Relaxed structures: In5AlAs6

In In5AlAs6, every As atom was replaced by N, P or Sb. Each began in the structure of In5AlAs6, and the atoms and the lattice relaxed within its symmetry.

In5AlAs6 (P3m1), relaxed in r2SCAN+SOC (our DFT code):
{"group": "P3m1", "cell": {"a": 4.255, "c": 21.03}, "sites": [["Al", "1a", 0, 0, 0.1668], ["As", "1a", 0, 0, 0.2841], ["As", "1a", 0, 0, 0.6232], ["As", "1a", 0, 0, 0.9622], ["As", "1c", "2/3", "1/3", 0.1327], ["As", "1c", "2/3", "1/3", 0.4538], ["As", "1c", "2/3", "1/3", 0.7928], ["In", "1a", 0, 0, 0.4975], ["In", "1a", 0, 0, 0.8365], ["In", "1c", "2/3", "1/3", 0.0063], ["In", "1c", "2/3", "1/3", 0.3281], ["In", "1c", "2/3", "1/3", 0.667]]}

In5AlAs6 (P3m1), relaxed in HISS (our DFT code):
{"group": "P3m1", "cell": {"a": 4.231, "c": 20.882}, "sites": [["Al", "1a", 0, 0, 0.1668], ["As", "1a", 0, 0, 0.2846], ["As", "1a", 0, 0, 0.6234], ["As", "1a", 0, 0, 0.9621], ["As", "1c", "2/3", "1/3", 0.1323], ["As", "1c", "2/3", "1/3", 0.4541], ["As", "1c", "2/3", "1/3", 0.7928], ["In", "1a", 0, 0, 0.4976], ["In", "1a", 0, 0, 0.8363], ["In", "1c", "2/3", "1/3", 0.0058], ["In", "1c", "2/3", "1/3", 0.3283], ["In", "1c", "2/3", "1/3", 0.6669]]}

In5AlN6 (P3m1), relaxed in r2SCAN+SOC (our DFT code):
{"group": "P3m1", "cell": {"a": 3.469, "c": 16.933}, "sites": [["Al", "1a", 0, 0, 0.169], ["In", "1a", 0, 0, 0.4945], ["In", "1a", 0, 0, 0.838], ["In", "1c", "2/3", "1/3", 0.01], ["In", "1c", "2/3", "1/3", 0.3228], ["In", "1c", "2/3", "1/3", 0.6663], ["N", "1a", 0, 0, 0.2791], ["N", "1a", 0, 0, 0.6221], ["N", "1a", 0, 0, 0.9656], ["N", "1c", "2/3", "1/3", 0.1394], ["N", "1c", "2/3", "1/3", 0.4504], ["N", "1c", "2/3", "1/3", 0.7939]]}

In5AlN6 (P3m1), relaxed in HISS (our DFT code):
{"group": "P3m1", "cell": {"a": 3.442, "c": 16.735}, "sites": [["Al", "1a", 0, 0, 0.1692], ["In", "1a", 0, 0, 0.4945], ["In", "1a", 0, 0, 0.8376], ["In", "1c", "2/3", "1/3", 0.0094], ["In", "1c", "2/3", "1/3", 0.3229], ["In", "1c", "2/3", "1/3", 0.666], ["N", "1a", 0, 0, 0.28], ["N", "1a", 0, 0, 0.6224], ["N", "1a", 0, 0, 0.9655], ["N", "1c", "2/3", "1/3", 0.1386], ["N", "1c", "2/3", "1/3", 0.4509], ["N", "1c", "2/3", "1/3", 0.794]]}

In5AlP6 (P3m1), relaxed in LDA (GPAW):
{"group": "P3m1", "cell": {"a": 4.057, "c": 20.025}, "sites": [["Al", "1a", 0, 0, 0.1665], ["In", "1a", 0, 0, 0.4976], ["In", "1a", 0, 0, 0.8365], ["In", "1c", "2/3", "1/3", 0.0062], ["In", "1c", "2/3", "1/3", 0.3282], ["In", "1c", "2/3", "1/3", 0.667], ["P", "1a", 0, 0, 0.2841], ["P", "1a", 0, 0, 0.6233], ["P", "1a", 0, 0, 0.9622], ["P", "1c", "2/3", "1/3", 0.1327], ["P", "1c", "2/3", "1/3", 0.4539], ["P", "1c", "2/3", "1/3", 0.7928]]}

In5AlP6 (P3m1), relaxed in r2SCAN+SOC (our DFT code):
{"group": "P3m1", "cell": {"a": 4.114, "c": 20.317}, "sites": [["Al", "1a", 0, 0, 0.1669], ["In", "1a", 0, 0, 0.4974], ["In", "1a", 0, 0, 0.8366], ["In", "1c", "2/3", "1/3", 0.0064], ["In", "1c", "2/3", "1/3", 0.3279], ["In", "1c", "2/3", "1/3", 0.667], ["P", "1a", 0, 0, 0.2838], ["P", "1a", 0, 0, 0.6232], ["P", "1a", 0, 0, 0.9624], ["P", "1c", "2/3", "1/3", 0.133], ["P", "1c", "2/3", "1/3", 0.4536], ["P", "1c", "2/3", "1/3", 0.7928]]}

In5AlP6 (P3m1), relaxed in HISS (our DFT code):
{"group": "P3m1", "cell": {"a": 4.09, "c": 20.172}, "sites": [["Al", "1a", 0, 0, 0.1669], ["In", "1a", 0, 0, 0.4974], ["In", "1a", 0, 0, 0.8364], ["In", "1c", "2/3", "1/3", 0.0061], ["In", "1c", "2/3", "1/3", 0.328], ["In", "1c", "2/3", "1/3", 0.6669], ["P", "1a", 0, 0, 0.2843], ["P", "1a", 0, 0, 0.6234], ["P", "1a", 0, 0, 0.9623], ["P", "1c", "2/3", "1/3", 0.1326], ["P", "1c", "2/3", "1/3", 0.4539], ["P", "1c", "2/3", "1/3", 0.7928]]}

In5AlSb6 (P3m1), relaxed in r2SCAN+SOC (our DFT code):
{"group": "P3m1", "cell": {"a": 4.575, "c": 22.64}, "sites": [["Al", "1a", 0, 0, 0.1667], ["In", "1a", 0, 0, 0.4981], ["In", "1a", 0, 0, 0.8361], ["In", "1c", "2/3", "1/3", 0.0053], ["In", "1c", "2/3", "1/3", 0.3293], ["In", "1c", "2/3", "1/3", 0.667], ["Sb", "1a", 0, 0, 0.2853], ["Sb", "1a", 0, 0, 0.6235], ["Sb", "1a", 0, 0, 0.9615], ["Sb", "1c", "2/3", "1/3", 0.1312], ["Sb", "1c", "2/3", "1/3", 0.4546], ["Sb", "1c", "2/3", "1/3", 0.7925]]}

In5AlSb6 (P3m1), relaxed in HISS (our DFT code):
{"group": "P3m1", "cell": {"a": 4.543, "c": 22.45}, "sites": [["Al", "1a", 0, 0, 0.1666], ["In", "1a", 0, 0, 0.4982], ["In", "1a", 0, 0, 0.8358], ["In", "1c", "2/3", "1/3", 0.0048], ["In", "1c", "2/3", "1/3", 0.3295], ["In", "1c", "2/3", "1/3", 0.667], ["Sb", "1a", 0, 0, 0.2858], ["Sb", "1a", 0, 0, 0.6237], ["Sb", "1a", 0, 0, 0.9614], ["Sb", "1c", "2/3", "1/3", 0.1308], ["Sb", "1c", "2/3", "1/3", 0.4549], ["Sb", "1c", "2/3", "1/3", 0.7925]]}

In5AlP6 (P3m1), held on the lattice of In5AlAs6, relaxed in r2SCAN (our DFT code):
{"group": "P3m1", "cell": {"a": 4.257, "c": 21.034}, "sites": [["Al", "1a", 0, 0, 0.1679], ["In", "1a", 0, 0, 0.4971], ["In", "1a", 0, 0, 0.8363], ["In", "1c", "2/3", "1/3", 0.006], ["In", "1c", "2/3", "1/3", 0.3277], ["In", "1c", "2/3", "1/3", 0.6667], ["P", "1a", 0, 0, 0.2842], ["P", "1a", 0, 0, 0.6233], ["P", "1a", 0, 0, 0.9624], ["P", "1c", "2/3", "1/3", 0.1328], ["P", "1c", "2/3", "1/3", 0.4537], ["P", "1c", "2/3", "1/3", 0.7929]]}

In5AlP6 (P3m1), held on the lattice of In5AlAs6, relaxed in PBEsol (our DFT code):
{"group": "P3m1", "cell": {"a": 4.244, "c": 20.978}, "sites": [["Al", "1a", 0, 0, 0.1676], ["In", "1a", 0, 0, 0.4972], ["In", "1a", 0, 0, 0.8363], ["In", "1c", "2/3", "1/3", 0.0059], ["In", "1c", "2/3", "1/3", 0.3278], ["In", "1c", "2/3", "1/3", 0.6667], ["P", "1a", 0, 0, 0.2843], ["P", "1a", 0, 0, 0.6233], ["P", "1a", 0, 0, 0.9624], ["P", "1c", "2/3", "1/3", 0.1327], ["P", "1c", "2/3", "1/3", 0.4538], ["P", "1c", "2/3", "1/3", 0.7929]]}

In5AlP6 (P3m1), held on the lattice of In5AlAs6, relaxed in r2SCAN+SOC (our DFT code):
{"group": "P3m1", "cell": {"a": 4.255, "c": 21.03}, "sites": [["Al", "1a", 0, 0, 0.1679], ["In", "1a", 0, 0, 0.4971], ["In", "1a", 0, 0, 0.8363], ["In", "1c", "2/3", "1/3", 0.006], ["In", "1c", "2/3", "1/3", 0.3277], ["In", "1c", "2/3", "1/3", 0.6667], ["P", "1a", 0, 0, 0.2842], ["P", "1a", 0, 0, 0.6233], ["P", "1a", 0, 0, 0.9624], ["P", "1c", "2/3", "1/3", 0.1328], ["P", "1c", "2/3", "1/3", 0.4538], ["P", "1c", "2/3", "1/3", 0.7929]]}

In5AlP6 (P3m1), held on the lattice of In5AlAs6, relaxed in HISS (our DFT code):
{"group": "P3m1", "cell": {"a": 4.231, "c": 20.882}, "sites": [["Al", "1a", 0, 0, 0.1678], ["In", "1a", 0, 0, 0.4973], ["In", "1a", 0, 0, 0.836], ["In", "1c", "2/3", "1/3", 0.0056], ["In", "1c", "2/3", "1/3", 0.328], ["In", "1c", "2/3", "1/3", 0.6667], ["P", "1a", 0, 0, 0.2848], ["P", "1a", 0, 0, 0.6235], ["P", "1a", 0, 0, 0.9622], ["P", "1c", "2/3", "1/3", 0.1323], ["P", "1c", "2/3", "1/3", 0.4541], ["P", "1c", "2/3", "1/3", 0.7929]]}
